Relaxed structures: PtNiCu2

In PtNiCu2, every Cu atom was replaced by Co or Ru. Each began in the structure of PtNiCu2, and the atoms and the lattice relaxed within its symmetry.

PtNiCu2 (C2/m), relaxed in PBEsol (VASP):
{"group": "C2/m", "cell": {"a": 8.54, "b": 2.628, "c": 4.404, "beta": 101.38}, "sites": [["Cu", "4i", 0.2461, 0.5, 0.7397], ["Ni", "2c", 0, 0, 0.5], ["Pt", "2b", 0, 0.5, 0]]}

PtNiRu2 (C2/m), held on the lattice of PtNiCu2, relaxed in PBEsol (VASP):
{"group": "C2/m", "cell": {"a": 8.54, "b": 2.628, "c": 4.404, "beta": 101.38}, "sites": [["Ni", "2c", 0, 0, 0.5], ["Pt", "2b", 0, 0.5, 0], ["Ru", "4i", 0.2453, 0.5, 0.739]]}
